Relaxed structures: AlAs

In AlAs, one As atom in 16 was replaced by Si or Se. All runs used one cell of 32 atoms, in which the atoms and the lattice relaxed.

Si substituting for As in AlAs (F-43m), 1 in 16, relaxed in r2SCAN (VASP):
{"group": "I-43m", "cell": {"a": 11.361}, "sites": [["Al", "8c", 0.1234, 0.1234, 0.8766], ["Al", "24g", 0.1247, 0.1247, 0.3745], ["As", "6b", 0, 0, 0.5], ["As", "24g", 0.0003, 0.2503, 0.7497], ["Si", "2a", 0, 0, 0]]}

Se substituting for As in AlAs (F-43m), 1 in 16, spin-polarized, relaxed in r2SCAN (VASP):
{"group": "I-43m", "cell": {"a": 11.346}, "sites": [["Al", "8c", 0.1304, 0.1304, 0.8696], ["Al", "24g", 0.1247, 0.3746, 0.6254], ["As", "6b", 0, 0, 0.5], ["As", "24g", 0.0012, 0.25, 0.25], ["Se", "2a", 0, 0, 0]]}
